Tetragonal TiNbRuAl5 from first principles

TiNbRuAl5 was derived from TiNbCuAl5 (P4/mmm; itself made from Ti3Al5 by substitution) by replacing Cu by Ru.

Method
Structure relaxed by r2SCAN in our DFT code. Also run on that structure: the hybrid HSE06 (our DFT code). Relaxed separately: PBEsol (our DFT code) and the machine-learned potential PET-OMat-S.

Computing times, on virtual CPUs of a shared Intel Xeon server
Method | k-points | One run
r2SCAN (our DFT code) | 9×9×4 | 44 s on 1 CPU
r2SCAN (GPAW) | 9×9×4 | not given
PBEsol (our DFT code) | 9×9×4 | 33 s on 1 CPU
r2SCAN+rVV10 (our DFT code) | 9×9×4 | 30 s on 1 CPU
HSE06 (our DFT code) | 7×7×3 | 46 s on 2 CPUs
HISS (our DFT code) | 7×7×3 | 64 s on 2 CPUs
PET-OMat-S | n/a | under 1 s on 1 CPU
One run is the wall time to compute the 8-atom cell from scratch, at fixed geometry with those k-points, plus any analysis of its bands, orbitals and charges, which differs between methods.

HSE06 tends to make a metal's bands too wide and its moments too large, so a GGA is often nearer to measurement. The density of states is a broadened average over interpolated bands, and can be 20% or more from the value at the Fermi level itself.

Properties
Property | r2SCAN | HSE06 | PBEsol | PET-OMat-S
Formation energy (eV/atom) | −0.389 | n/a | −0.339 | −0.344
Volume per atom (Å³) | 15.30 | n/a | 15.16 | 15.56
Bulk modulus (GPa) | n/a | n/a | 142 | 122
Density of states at E_F (states/eV per atom) | 0.65 | 0.48 | 0.68 | n/a
Shear modulus (GPa) | n/a | n/a | 69 | 63
Debye temperature from elasticity (K) | n/a | n/a | 491 | 471
Highest phonon at Γ (cm⁻¹) | n/a | n/a | 355 | 356

It has no band gap in r2SCAN, and the states at the Fermi level are mainly Ti d, Nb d and Ru d. It has none in HSE06 or HISS either. RPA@r2SCAN in the program VASP has no result, as it didn't converge within the allowed steps.

Stability
At 0 K, PBEsol finds an imaginary vibration in a supercell of 256 atoms, which may only come from too few k-points.

Structure
The crystal is tetragonal, P4/mmm (No. 123), with a = 3.813 Å, c = 8.421 Å. Its sites are Al 4i (0, 1/2, 0.259), 1a (0, 0, 0); Ti 1b (0, 0, 1/2); Ru 1d (1/2, 1/2, 1/2); Nb 1c (1/2, 1/2, 0).